Relaxed structures: LaTa2Ir2

One point defect at a time was put into LaTa2Ir2: La vacancy; La-on-Ta antisite; Ir-on-Ta antisite. The perfect cell has 25 atoms. Its lattice was held, and the atoms relaxed.

LaTa2Ir2 (I4/mmm), relaxed in PBEsol:
{"group": "I4/mmm", "cell": {"a": 4.436, "c": 10.561}, "sites": [["Ir", "4e", 0, 0, 0.3727], ["La", "2a", 0, 0, 0], ["Ta", "4d", 0, 0.5, 0.25]]}

A neutral La vacancy in LaTa2Ir2 (I4/mmm), 25-atom cell, relaxed in r2SCAN:
{"group": "I4/m", "cell": {"a": 9.969, "c": 10.7}, "sites": [["Ir", "4e", 0, 0, 0.3673], ["Ir", "16i", 0.1036, 0.6951, 0.1267], ["La", "8h", 0.0986, 0.7066, 0.5], ["Ta", "4d", 0, 0.5, 0.25], ["Ta", "16i", 0.0994, 0.1992, 0.242]]}

A neutral La vacancy in LaTa2Ir2 (I4/mmm), 25-atom cell, relaxed in PBEsol:
{"group": "I4/m", "cell": {"a": 9.919, "c": 10.561}, "sites": [["Ir", "4e", 0, 0, 0.3693], ["Ir", "16i", 0.1037, 0.6953, 0.1259], ["La", "8h", 0.0985, 0.7059, 0.5], ["Ta", "4d", 0, 0.5, 0.25], ["Ta", "16i", 0.0992, 0.1991, 0.2423]]}

A neutral La-on-Ta antisite in LaTa2Ir2 (I4/mmm), 25-atom cell, relaxed in r2SCAN:
{"group": "I-4", "cell": {"a": 9.969, "c": 10.7}, "sites": [["Ir", "4e", 0, 0, 0.3739], ["Ir", "8g", 0.0989, 0.6999, 0.872], ["Ir", "8g", 0.1082, 0.7159, 0.1236], ["La", "2a", 0, 0, 0], ["La", "2c", 0, 0.5, 0.25], ["La", "8g", 0.1048, 0.7047, 0.5014], ["Ta", "2d", 0, 0.5, 0.75], ["Ta", "8g", 0.0979, 0.2018, 0.7467], ["Ta", "8g", 0.1012, 0.1947, 0.2502]]}

A neutral La-on-Ta antisite in LaTa2Ir2 (I4/mmm), 25-atom cell, relaxed in PBEsol:
{"group": "I-4", "cell": {"a": 9.919, "c": 10.561}, "sites": [["Ir", "4e", 0, 0, 0.375], ["Ir", "8g", 0.0989, 0.6999, 0.8731], ["Ir", "8g", 0.1079, 0.7155, 0.1235], ["La", "2a", 0, 0, 0], ["La", "2c", 0, 0.5, 0.25], ["La", "8g", 0.1049, 0.7039, 0.5009], ["Ta", "2d", 0, 0.5, 0.75], ["Ta", "8g", 0.0975, 0.2019, 0.7462], ["Ta", "8g", 0.1012, 0.1951, 0.2503]]}

A neutral Ir-on-Ta antisite in LaTa2Ir2 (I4/mmm), 25-atom cell, relaxed in r2SCAN:
{"group": "I-4", "cell": {"a": 9.969, "c": 10.7}, "sites": [["Ir", "2c", 0, 0.5, 0.25], ["Ir", "4e", 0, 0, 0.3713], ["Ir", "8g", 0.1073, 0.7136, 0.1164], ["Ir", "8g", 0.1076, 0.7043, 0.8686], ["La", "2a", 0, 0, 0], ["La", "8g", 0.0966, 0.6924, 0.4971], ["Ta", "2d", 0, 0.5, 0.75], ["Ta", "8g", 0.095, 0.2123, 0.2539], ["Ta", "8g", 0.0965, 0.1977, 0.7543]]}

A neutral Ir-on-Ta antisite in LaTa2Ir2 (I4/mmm), 25-atom cell, relaxed in PBEsol:
{"group": "I-4", "cell": {"a": 9.919, "c": 10.561}, "sites": [["Ir", "2c", 0, 0.5, 0.25], ["Ir", "4e", 0, 0, 0.3728], ["Ir", "8g", 0.1066, 0.7131, 0.1152], ["Ir", "8g", 0.1075, 0.7047, 0.8688], ["La", "2a", 0, 0, 0], ["La", "8g", 0.0968, 0.6915, 0.4972], ["Ta", "2d", 0, 0.5, 0.75], ["Ta", "8g", 0.0946, 0.2125, 0.2544], ["Ta", "8g", 0.0967, 0.1974, 0.7541]]}
